Relaxed structures: ZrMoN2

In ZrMoN2, every Zr atom was replaced by V, Cr, Nb or Ru. Each began in the structure of ZrMoN2, and the atoms and the lattice relaxed within its symmetry.

ZrMoN2 (R-3m), unstable to distortion according to a learned potential, relaxed in optB88-vdW (SIESTA):
{"group": "R-3m", "cell": {"a": 3.215, "c": 15.06}, "sites": [["Mo", "3a", 0, 0, 0], ["N", "6c", 0, 0, 0.2505], ["Zr", "3b", 0, 0, 0.5]]}

VMoN2 (R-3m), unstable to distortion according to a learned potential, relaxed in PBEsol (VASP):
{"group": "R-3m", "cell": {"a": 2.918, "c": 14.94}, "sites": [["Mo", "3a", 0, 0, 0], ["N", "6c", 0, 0, 0.2438], ["V", "3b", 0, 0, 0.5]]}

VMoN2 (R-3m), unstable to distortion according to a learned potential, relaxed in optB88-vdW (SIESTA):
{"group": "R-3m", "cell": {"a": 2.921, "c": 15.523}, "sites": [["Mo", "3a", 0, 0, 0], ["N", "6c", 0, 0, 0.2435], ["V", "3b", 0, 0, 0.5]]}

CrMoN2 (R-3m), spin-polarized, not the ground state, unstable to distortion according to a learned potential, relaxed in optB88-vdW (SIESTA):
{"group": "R-3m", "cell": {"a": 2.954, "c": 15.333}, "sites": [["Cr", "3b", 0, 0, 0.5], ["Mo", "3a", 0, 0, 0], ["N", "6c", 0, 0, 0.243]]}

NbMoN2 (R-3m), unstable to distortion according to a learned potential, relaxed in optB88-vdW (SIESTA):
{"group": "R-3m", "cell": {"a": 3.154, "c": 14.824}, "sites": [["Mo", "3a", 0, 0, 0], ["N", "6c", 0, 0, 0.25], ["Nb", "3b", 0, 0, 0.5]]}

RuMoN2 (R-3m), unstable to distortion according to a learned potential, relaxed in PBEsol (VASP):
{"group": "R-3m", "cell": {"a": 3.167, "c": 13.316}, "sites": [["Mo", "3a", 0, 0, 0], ["N", "6c", 0, 0, 0.2465], ["Ru", "3b", 0, 0, 0.5]]}

RuMoN2 (R-3m), unstable to distortion according to a learned potential, relaxed in optB88-vdW (SIESTA):
{"group": "R-3m", "cell": {"a": 3.216, "c": 13.552}, "sites": [["Mo", "3a", 0, 0, 0], ["N", "6c", 0, 0, 0.248], ["Ru", "3b", 0, 0, 0.5]]}

VMoN2 (R-3m), held on the lattice of ZrMoN2, spin-polarized, relaxed in PBEsol (VASP):
{"group": "R-3m", "cell": {"a": 3.164, "c": 14.91}, "sites": [["Mo", "3a", 0, 0, 0], ["N", "6c", 0, 0, 0.2457], ["V", "3b", 0, 0, 0.5]]}

VMoN2 (R-3m), held on the lattice of ZrMoN2, spin-polarized, relaxed in optB88-vdW (SIESTA):
{"group": "R-3m", "cell": {"a": 3.215, "c": 15.061}, "sites": [["Mo", "3a", 0, 0, 0], ["N", "6c", 0, 0, 0.2461], ["V", "3b", 0, 0, 0.5]]}
